YAgAs (P-6m2)

YAgAs was built from YPdAs (P-6m2) by replacing Pd by Ag.

Method
Structure relaxed by r2SCAN in our DFT code. Relaxed separately: PBEsol (our DFT code).

Computing times, on virtual CPUs of a shared Intel Xeon server
Method | k-points | One run
r2SCAN (our DFT code) | 10×10×10 | 78 s on 1 CPU
PBEsol (our DFT code) | 10×10×10 | 81 s on 1 CPU
TM (VASP) | 10×10×10 | not given
SCAN (GPAW) | 10×10×10 | not given
HSE06 (our DFT code) | 8×8×8 | 3.1 min on 2 CPUs
RPA@r2SCAN (VASP) | n/a | not given
One run is the wall time to compute the 3-atom cell from scratch, at fixed geometry with those k-points, plus any analysis of its bands, orbitals and charges, which differs between methods. The RPA's time for a cell covers about twenty starts of its program, on the primitive cell and several k-meshes, which count as one run.

A machine-learned potential finds that this structure, once disturbed, distorts and gains at least 26 meV per atom. The plasma energy is the unscreened one, from the bands' slopes on the Fermi surface, which was sampled on a fine grid of its own, and not on the k-mesh. It is not the plasmon's energy, which is shifted by transitions between bands. Among metals that have been measured, Drude fits to optical data mostly come within 10% of such values for simple and noble metals. They are up to about 40% lower for transition metals and their compounds, and lower still for strongly correlated ones. The mean over directions is a root mean square. The product ρλ of resistivity and mean free path follows from the Fermi surface alone, which was sampled on a fine grid of its own, and not on the k-mesh. It assumes one mean free path λ for all electrons, and gives neither ρ nor λ by itself. The smaller it is, the less resistivity a thin film's or wire's surfaces add. As a guide to real films it is rough: among metals that have been measured, fits to resistivity against thickness match it for some, and are larger for most, at times tenfold. The mean over directions is a harmonic one.

Properties
Property | Method and value
Formation energy (eV/atom) | r2SCAN gives −0.794, PBEsol gives −0.743
Volume per atom (Å³) | r2SCAN gives 21.49, PBEsol gives 20.76
Drude plasma energy (mean over directions), in eV | r2SCAN gives 3.87, PBEsol gives 4.00
Resistivity times mean free path, ρλ (mean over directions), in 10⁻¹⁶ Ω m² | r2SCAN gives 16.1, PBEsol gives 15.0

It has no band gap in r2SCAN, and the states at the Fermi level are mainly Y d. It has none in HSE06 either.

Stability
At 0 K, PBEsol finds no imaginary vibration at the zone centre, though the machine-learned potential PET-OMat-S finds it unstable, with imaginary vibration at the zone centre (down to 39i cm⁻¹). The RPA's numerical error is about 5 meV per atom in a crystal with a clear gap and 15 in one without, or at times three times that, so it doesn't resolve smaller differences. In RPA@r2SCAN (VASP), at the r2SCAN geometry, this crystal's formation energy from the elements is −0.752 eV/atom.

Structure
The crystal is hexagonal (P-6m2). Its primitive cell in POSCAR format:
YAgAs
1.0
4.3351 0 0
-2.1676 3.7543 0
0 0 3.9607
As Y Ag
1 1 1
Direct
0.6667 0.3333 0.5
0 0 0
0.3333 0.6667 0.5